BaSrGa2F10 (C2)

This crystal was derived from SrGaF5 (C2/c) by replacing 50% of the Sr by Ba in an ordered pattern.

How was it computed?
We optimised the atoms and lattice with plane-wave HSE06 in VASP, keeping the symmetry. For comparison we relaxed it with r2SCAN (VASP) and the machine-learned potential SevenNet-l3i5.

Computing times, on virtual CPUs of a shared Intel Xeon server
Method | k-points | One run
HSE06 (VASP) | 3×3×2 | 9.7 min on 12 CPUs
r2SCAN (VASP) | 5×5×4 | 3.4 min on 12 CPUs
M06-SX (VASP) | 3×3×2 | 4.7 min on 12 CPUs
HSE06+BSE (VASP) | 4×4×3 | 14 min on 16 CPUs
SevenNet-l3i5 | n/a | under 1 s on 1 CPU
One run is the wall time to compute the 14-atom cell from scratch, at fixed geometry with those k-points, plus any analysis of its bands, orbitals and charges, which differs between methods. Semilocal runs correct the energies, forces and stresses of HSE06 (VASP) for a coarse k-mesh, and a single run's time leaves them out. The time of a method with +BSE in its name includes its semilocal bands and screening, but not the run whose gap it borrows.

The HSE06 k-mesh is coarse, which can put its gap about 0.05 eV off.

What does the calculation predict?
Property | HSE06 | r2SCAN | SevenNet-l3i5
Band gap (eV) | 8.22 | 6.77 | n/a
Formation energy (eV/atom) | −3.354 | −3.467 | −3.227
Volume per atom (Å³) | 16.66 | 16.49 | 17.14
Bulk modulus (GPa) | n/a | n/a | 64
Harmonic-mean electron mass (m_e) | n/a | 0.579 | n/a

GLLB-SC in the program GPAW has no result, as it didn't converge within the allowed steps. TASK in the program GPAW has no result, as it didn't converge within the allowed steps. Excitons were added by the Bethe-Salpeter equation (HSE06+BSE, in VASP), on PBEsol bands moved rigidly to the gap of HSE06. In tests, such excitons' binding energies lay up to 35% above those of published calculations. The ions are held still. In a polar crystal their screening weakens the real binding, at times severalfold if it is well under 1 eV. The equation's k-mesh and limited bands can put its refractive index 5% off, or 10% near the absorption edge. HSE06's gap is often 1 to 3 eV too narrow in a wide-gap crystal, and about 1 eV in a thin film, which puts the excitons too low by as much, and an index up to 15% too high. In HSE06+BSE, the lowest direct exciton's binding energy is 2.12 eV, the lowest bright exciton's energy is 6.45 eV and the mean refractive index at 589 nm is 1.48. The binding energy counts from the smallest direct gap, and that exciton is dark or weak.

What is known of its stability?
At 0 K, SevenNet-l3i5 finds a vibration that is very soft or unstable.

Where are the atoms?
Monoclinic, C2 (No. 5), with a = 9.441 Å, b = 6.833 Å, c = 7.957 Å, β = 114.7°
F 2a (0, 0.051, 0), 2b (0, 0.941, 1/2), 4c (0.004, 0.275, 0.710), 4c (0.017, 0.723, 0.239), 4c (0.220, 0.019, 0.357), 4c (0.293, 0.487, 0.143)
Ga 4c (0.006, 0.000, 0.257)
Ba 2a (0, 0.455, 0)
Sr 2b (0, 0.544, 1/2)

Ba has 7 F at 2.53 to 2.76 Å; Sr has 7 F at 2.41 to 2.72 Å; Ga has 6 F at 1.83 to 2.05 Å.